Relaxed structures: Si3N4

In Si3N4, one Si atom in 12 was replaced by Ge or Ce. All runs used one cell of 28 atoms, in which the atoms and the lattice relaxed.

Ge substituting for Si in Si3N4 (P63/m), 1 in 12, relaxed in r2SCAN (VASP):
28
Lattice="0 0 -5.8385 3.8143 -6.6226 0 -3.8185 -6.625 0" pbc="T T T"
N -1.432 -6.789 -5.174
N -1.022 -11.068 -5.108
N 2.438 -8.597 -5.119
Si 1.384 -5.464 -5.111
Si -1.6 -5.075 -5.122
N -0.001 -4.42 -5.117
Si 0.199 -2.703 -5.119
Si -0.199 -10.587 -3.649
N 0.066 -8.885 -3.649
Si 1.624 -8.153 -3.649
Ge -1.38 -7.777 -3.649
N 1.403 -6.422 -3.649
N -2.427 -4.665 -3.649
N 0.97 -2.236 -3.649
N -1.022 -11.068 -2.191
N 2.438 -8.597 -2.179
Si 1.384 -5.464 -2.187
Si -1.6 -5.075 -2.176
N -0.001 -4.42 -2.181
Si 0.199 -2.703 -2.18
N -1.432 -6.789 -2.124
Si -0.223 -10.545 -0.73
N -0.018 -8.821 -0.73
Si 1.586 -8.146 -0.73
Si -1.404 -7.785 -0.73
N 1.418 -6.415 -0.73
N -2.437 -4.594 -0.73
N 1.025 -2.205 -0.73
